Relaxed structures: CdHgTe2

A uniaxial stress strained CdHgTe2 along [001]. Positive strain is tensile. The atoms and the rest of the lattice relaxed, so that the only stress is the imposed one.

CdHgTe2 (P4/mmm), -0.75% uniaxial strain along [001], relaxed in LDA (VASP):
{"group": "P4/mmm", "cell": {"a": 4.217, "c": 5.906}, "sites": [["Cd", "1d", 0.5, 0.5, 0.5], ["Hg", "1a", 0, 0, 0], ["Te", "1b", 0, 0, 0.5], ["Te", "1c", 0.5, 0.5, 0]]}

CdHgTe2 (P4/mmm), +0.75% uniaxial strain along [001], relaxed in LDA (VASP):
{"group": "P4/mmm", "cell": {"a": 4.203, "c": 5.995}, "sites": [["Cd", "1d", 0.5, 0.5, 0.5], ["Hg", "1a", 0, 0, 0], ["Te", "1b", 0, 0, 0.5], ["Te", "1c", 0.5, 0.5, 0]]}

CdHgTe2 (P4/mmm), +1.5% uniaxial strain along [001], relaxed in LDA (VASP):
{"group": "P4/mmm", "cell": {"a": 4.196, "c": 6.04}, "sites": [["Cd", "1d", 0.5, 0.5, 0.5], ["Hg", "1a", 0, 0, 0], ["Te", "1b", 0, 0, 0.5], ["Te", "1c", 0.5, 0.5, 0]]}

CdHgTe2 (P4/mmm), +1.5% uniaxial strain along [001], other dimensions held, relaxed in LDA (VASP):
{"group": "P4/mmm", "cell": {"a": 4.211, "c": 6.04}, "sites": [["Cd", "1d", 0.5, 0.5, 0.5], ["Hg", "1a", 0, 0, 0], ["Te", "1b", 0, 0, 0.5], ["Te", "1c", 0.5, 0.5, 0]]}
